Relaxed structures: W3MoO12

One point defect at a time was put into W3MoO12: Mo-on-W antisite (site 1 of 3); W vacancy (site 2 of 3). The perfect cell has 32 atoms. Its lattice was held, and the atoms relaxed.

A neutral Mo-on-W antisite (site 1 of 3) in W3MoO12 (P4mm), 32-atom cell, relaxed in PBEsol (VASP):
{"group": "I4mm", "cell": {"a": 7.525, "c": 15.752}, "sites": [["Mo", "2a", 0, 0, 0.2331], ["Mo", "4b", 0, 0.5, 0.017], ["O", "2a", 0, 0, 0.1228], ["O", "2a", 0, 0, 0.3728], ["O", "2a", 0, 0, 0.6218], ["O", "2a", 0, 0, 0.8717], ["O", "4b", 0, 0.5, 0.1271], ["O", "4b", 0, 0.5, 0.3777], ["O", "8d", 0, 0.2493, 0.2492], ["O", "8d", 0, 0.2501, 0.7495], ["O", "8d", 0, 0.2503, 0.0006], ["O", "8d", 0, 0.2512, 0.5005], ["W", "2a", 0, 0, 0.4844], ["W", "2a", 0, 0, 0.7339], ["W", "2a", 0, 0, 0.9838], ["W", "4b", 0, 0.5, 0.2664]]}

A neutral W vacancy (site 2 of 3) in W3MoO12 (P4mm), 32-atom cell, relaxed in PBEsol (VASP):
{"group": "I4mm", "cell": {"a": 7.525, "c": 15.752}, "sites": [["Mo", "4b", 0, 0.5, 0.0171], ["O", "2a", 0, 0, 0.1269], ["O", "2a", 0, 0, 0.3675], ["O", "2a", 0, 0, 0.6235], ["O", "2a", 0, 0, 0.8768], ["O", "4b", 0, 0.5, 0.1309], ["O", "4b", 0, 0.5, 0.3783], ["O", "8d", 0, 0.248, 0.0059], ["O", "8d", 0, 0.2507, 0.7512], ["O", "8d", 0, 0.2507, 0.2532], ["O", "8d", 0, 0.268, 0.4835], ["W", "2a", 0, 0, 0.2422], ["W", "2a", 0, 0, 0.7325], ["W", "2a", 0, 0, 0.9887], ["W", "4b", 0, 0.5, 0.2648]]}
